Relaxed structures: Ge2SSe

In Ge2SSe, every Ge atom was replaced by Sn or Pb. Each began in the structure of Ge2SSe, and the atoms and the lattice relaxed within its symmetry.

Sn2SSe (R-3m), held on the lattice of Ge2SSe, relaxed in PBE:
{"group": "R-3m", "cell": {"a": 3.925, "c": 19.207}, "sites": [["S", "3a", 0, 0, 0], ["Se", "3b", 0, 0, 0.5], ["Sn", "6c", 0, 0, 0.254]]}
